Relaxed structures: Ga8Te3Se3S2

Shear strain was applied to Ga8Te3Se3S2 between [100] and [010]. The strain is the decrease of the right angle between them, in hundredths of a radian. Indices refer to the conventional cell of the ordered crystal (Pm). Only the atoms relaxed in the strained cells.

Ga8Te3Se3S2 (Pm), +2.25% shear strain between [100] and [010], relaxed in PBE+D3(BJ) (GPAW):
16
Lattice="6.6442 0.0747 -0.001 0.0435 3.866 0 -0.4645 -0.0052 16.1333" pbc="T T T"
Ga 0.004 0.02 1.155
Ga 3.467 1.995 1.163
S 4.496 0.059 2.144
Te 1.185 1.949 2.536
Te 5.252 1.968 5.497
Se 1.966 3.871 5.724
Ga 0.873 1.943 6.879
Ga 4.144 3.907 6.889
Ga 0.882 1.943 9.329
Ga 4.13 3.905 9.328
Se 1.955 3.871 10.5
Te 5.264 1.966 10.692
Se 4.017 0.049 13.689
S 0.742 1.946 13.857
Ga -0.374 0.011 14.834
Ga 2.926 1.983 14.843

Ga8Te3Se3S2 (Pm), +4.5% shear strain between [100] and [010], relaxed in PBE+D3(BJ) (GPAW):
16
Lattice="6.6442 0.1495 -0.001 0.087 3.866 0 -0.4645 -0.0104 16.1333" pbc="T T T"
Ga 0.004 0.052 1.156
Ga 3.488 2.067 1.163
S 4.496 0.129 2.142
Te 1.207 1.977 2.537
Te 5.274 1.993 5.495
Se 2.01 3.864 5.726
Ga 0.892 1.94 6.879
Ga 4.188 3.936 6.889
Ga 0.902 1.939 9.33
Ga 4.174 3.933 9.328
Se 1.999 3.863 10.499
Te 5.286 1.989 10.694
Se 4.018 0.111 13.689
S 0.764 1.971 13.856
Ga -0.374 0.034 14.834
Ga 2.947 2.044 14.842

Ga8Te3Se3S2 (Pm), +6.75% shear strain between [100] and [010], relaxed in PBE+D3(BJ) (GPAW):
16
Lattice="6.6442 0.2242 -0.001 0.1305 3.866 0 -0.4645 -0.0156 16.1333" pbc="T T T"
Ga 0.002 0.085 1.157
Ga 3.505 2.143 1.162
S 4.493 0.2 2.139
Te 1.226 2.006 2.539
Te 5.298 2.015 5.492
Se 2.057 3.857 5.73
Ga 0.914 1.937 6.879
Ga 4.236 3.963 6.888
Ga 0.925 1.935 9.33
Ga 4.223 3.958 9.329
Se 2.047 3.853 10.496
Te 5.311 2.009 10.696
Se 4.016 0.172 13.69
S 0.783 1.998 13.857
Ga -0.378 0.06 14.835
Ga 2.964 2.107 14.841
